Relaxed structures: Ca2MnFeSi2

Shear strain was applied to Ca2MnFeSi2 between [001] and [100]. The strain is the decrease of the right angle between them, in hundredths of a radian. Only the atoms relaxed in the strained cells.

Ca2MnFeSi2 (P-4m2), +2.25% shear strain between [001] and [100], spin-polarized, relaxed in PBEsol (VASP):
{"group": "Pm", "cell": {"a": 3.874, "b": 3.874, "c": 7.49, "beta": 91.29}, "sites": [["Ca", "1a", 0.5066, 0, 0.3253], ["Ca", "1b", 0.9936, 0.5, 0.6747], ["Fe", "1b", 0.4979, 0.5, 0], ["Mn", "1a", 0.0023, 0, 0], ["Si", "1a", 0.4964, 0, 0.825], ["Si", "1b", 0.0032, 0.5, 0.175]]}

Ca2MnFeSi2 (P-4m2), +4.5% shear strain between [001] and [100], spin-polarized, relaxed in PBEsol (VASP):
{"group": "Pm", "cell": {"a": 3.875, "b": 3.874, "c": 7.492, "beta": 92.58}, "sites": [["Ca", "1a", 0.5134, 0, 0.325], ["Ca", "1b", 0.9871, 0.5, 0.675], ["Fe", "1b", 0.4957, 0.5, 0], ["Mn", "1a", 0.0046, 0, 0], ["Si", "1a", 0.4927, 0, 0.825], ["Si", "1b", 0.0065, 0.5, 0.175]]}

Ca2MnFeSi2 (P-4m2), +6.75% shear strain between [001] and [100], spin-polarized, relaxed in PBEsol (VASP):
{"group": "Pm", "cell": {"a": 3.876, "b": 3.874, "c": 7.494, "beta": 93.87}, "sites": [["Ca", "1a", 0.5207, 0, 0.3245], ["Ca", "1b", 0.98, 0.5, 0.6756], ["Fe", "1b", 0.4937, 0.5, 0], ["Mn", "1a", 0.0067, 0, 0.9999], ["Si", "1a", 0.4887, 0, 0.8252], ["Si", "1b", 0.0102, 0.5, 0.1748]]}
